Relaxed structures: In2GaAl2Sb5

The amount of Sn in In2GaAl2Sb5 was varied, by putting it in place of one Sb atom (next to 2 Al and 2 Ga) in cells of 20 and 10 atoms. In each cell the atoms and the lattice relaxed.

In2GaAl2Sb5 (Imm2), relaxed in r2SCAN (VASP):
{"group": "Imm2", "cell": {"a": 4.469, "b": 22.384, "c": 6.305}, "sites": [["Al", "4d", 0, 0.4051, 0.9993], ["Ga", "2a", 0, 0, 0.9975], ["In", "4d", 0, 0.1971, 0.0005], ["Sb", "2b", 0, 0.5, 0.7376], ["Sb", "4d", 0, 0.0942, 0.7386], ["Sb", "4d", 0, 0.3051, 0.769]]}

In2GaAl2Sb5 (Imm2), relaxed in PBEsol (GPAW):
{"group": "Imm2", "cell": {"a": 4.443, "b": 22.225, "c": 6.262}, "sites": [["Al", "4d", 0, 0.405, 0.9996], ["Ga", "2a", 0, 0, 0.9979], ["In", "4d", 0, 0.1972, 0.0005], ["Sb", "2b", 0, 0.5, 0.7376], ["Sb", "4d", 0, 0.0945, 0.739], ["Sb", "4d", 0, 0.3048, 0.7682]]}

Sn substituting for Sb (next to 2 Al and 2 Ga) in In2GaAl2Sb5 (Imm2), 10% Sn, relaxed in r2SCAN (VASP):
20
Lattice="4.4355 0 -6.3232 4.466 0 6.3449 -2.233 -11.1874 -3.1724" pbc="T T T"
Sb 2.203 -9.091 -4.816
Sb 2.212 -4.383 -4.604
In 2.234 -6.806 -3.161
Al 2.227 -2.119 -3.182
Sb 4.436 -2.097 -1.644
Sb -0.011 -6.832 -1.465
Sb 4.445 -6.805 -1.431
Al 0 -9.081 -0.01
Al 4.46 -9.068 -0.01
In -0.007 -4.407 -0.013
In 4.467 -4.382 0.012
Ga 4.508 0 0.024
Ga 8.86 0 0.026
Sb 2.228 -9.083 1.518
Sb 2.226 0 1.477
Sn 6.673 0 1.543
Sb 2.222 -4.355 1.708
In 2.227 -6.781 3.16
Al 2.233 -2.106 3.162
Sb 4.461 -2.104 4.691

Sn substituting for Sb (next to 2 Al and 2 Ga) in In2GaAl2Sb5 (Imm2), 10% Sn, relaxed in PBEsol (GPAW):
20
Lattice="4.4055 0 -6.2802 4.4394 0 6.3042 -2.2197 -11.1066 -3.1521" pbc="T T T"
Sb 2.186 -9.019 -4.782
Sb 2.196 -4.359 -4.576
Al 2.212 -2.108 -3.161
In 2.22 -6.756 -3.138
Sb 4.406 -2.087 -1.63
Sb -0.013 -6.779 -1.46
Sb 4.416 -6.748 -1.424
Al 0.002 -9.015 -0.008
Al 4.432 -8.999 -0.009
In -0.007 -4.379 -0.013
In 4.44 -4.351 0.014
Ga 4.478 0 0.026
Ga 8.803 0 0.032
Sb 2.216 -9.011 1.512
Sb 2.212 0 1.466
Sn 6.63 0 1.531
Sb 2.207 -4.328 1.692
In 2.213 -6.728 3.139
Al 2.222 -2.092 3.144
Sb 4.436 -2.095 4.664

Sn substituting for Sb (next to 2 Al and 2 Ga) in In2GaAl2Sb5 (Imm2), 20% Sn, relaxed in r2SCAN (VASP):
10
Lattice="4.3881 0 0 0 0 -6.4074 -2.1941 11.252 3.2037" pbc="T T T"
Sn 2.194 0 -4.861
Sb 2.194 4.408 -4.652
Al 2.194 2.135 -3.23
In 2.194 6.839 -3.217
Sb 0 2.123 -1.668
Sb 0 6.844 -1.449
Ga 0 0 -0.04
In 0 4.413 -0.013
Al 0 9.117 -0.026
Sb 2.194 9.129 1.536

Sn substituting for Sb (next to 2 Al and 2 Ga) in In2GaAl2Sb5 (Imm2), 20% Sn, relaxed in PBEsol (GPAW):
10
Lattice="4.3523 0 0 0.0001 0 -6.3734 -2.1762 11.1717 3.1867" pbc="T T T"
Sn 2.176 0 -4.844
Sb 2.176 4.381 -4.629
Al 2.176 2.118 -3.212
In 2.176 6.787 -3.2
Sb 0 2.115 -1.655
Sb 0 6.791 -1.442
Ga 0 0 -0.039
In 0 4.384 -0.013
Al 0 9.053 -0.026
Sb 2.176 9.056 1.532
